Relaxed structures: TaNb2VO10

Hydrostatic pressure was applied to TaNb2VO10. The atoms and the lattice relaxed at each pressure.

TaNb2VO10 (Pm), at 4 GPa, relaxed in PBEsol (VASP):
{"group": "Pm", "cell": {"a": 3.886, "b": 3.746, "c": 12.577, "beta": 90.08}, "sites": [["Nb", "1a", 0.9346, 0, 0.8437], ["Nb", "1a", 0.9471, 0, 0.1431], ["O", "1a", 0.0021, 0, 0.3189], ["O", "1a", 0.0133, 0, 0.6758], ["O", "1a", 0.474, 0, 0.8474], ["O", "1a", 0.483, 0, 0.1491], ["O", "1a", 0.9882, 0, 0.9952], ["O", "1b", 0.0111, 0.5, 0.5121], ["O", "1b", 0.5082, 0.5, 0.6518], ["O", "1b", 0.5153, 0.5, 0.3615], ["O", "1b", 0.9948, 0.5, 0.8054], ["O", "1b", 0.998, 0.5, 0.188], ["Ta", "1b", 0.0349, 0.5, 0.3601], ["V", "1b", 0.0954, 0.5, 0.6479]]}

TaNb2VO10 (Pm), at 8 GPa, relaxed in PBEsol (VASP):
{"group": "Pm", "cell": {"a": 3.856, "b": 3.722, "c": 12.504, "beta": 90.12}, "sites": [["Nb", "1a", 0.9339, 0, 0.8433], ["Nb", "1a", 0.9487, 0, 0.1428], ["O", "1a", 0.0012, 0, 0.3185], ["O", "1a", 0.0145, 0, 0.675], ["O", "1a", 0.4704, 0, 0.8477], ["O", "1a", 0.4806, 0, 0.1497], ["O", "1a", 0.988, 0, 0.9948], ["O", "1b", 0.0113, 0.5, 0.5124], ["O", "1b", 0.5141, 0.5, 0.6522], ["O", "1b", 0.5151, 0.5, 0.362], ["O", "1b", 0.9962, 0.5, 0.8053], ["O", "1b", 0.998, 0.5, 0.1878], ["Ta", "1b", 0.03, 0.5, 0.3603], ["V", "1b", 0.0979, 0.5, 0.6482]]}

TaNb2VO10 (Pm), at 12 GPa, relaxed in PBEsol (VASP):
{"group": "Pm", "cell": {"a": 3.832, "b": 3.699, "c": 12.432, "beta": 90.16}, "sites": [["Nb", "1a", 0.9317, 0, 0.8428], ["Nb", "1a", 0.9494, 0, 0.1425], ["O", "1a", 0.0003, 0, 0.3181], ["O", "1a", 0.0158, 0, 0.6742], ["O", "1a", 0.4665, 0, 0.8481], ["O", "1a", 0.4784, 0, 0.1504], ["O", "1a", 0.9874, 0, 0.9943], ["O", "1b", 0.0118, 0.5, 0.5126], ["O", "1b", 0.5151, 0.5, 0.3628], ["O", "1b", 0.5196, 0.5, 0.6526], ["O", "1b", 0.9977, 0.5, 0.8053], ["O", "1b", 0.9981, 0.5, 0.1876], ["Ta", "1b", 0.0275, 0.5, 0.3604], ["V", "1b", 0.1008, 0.5, 0.6483]]}
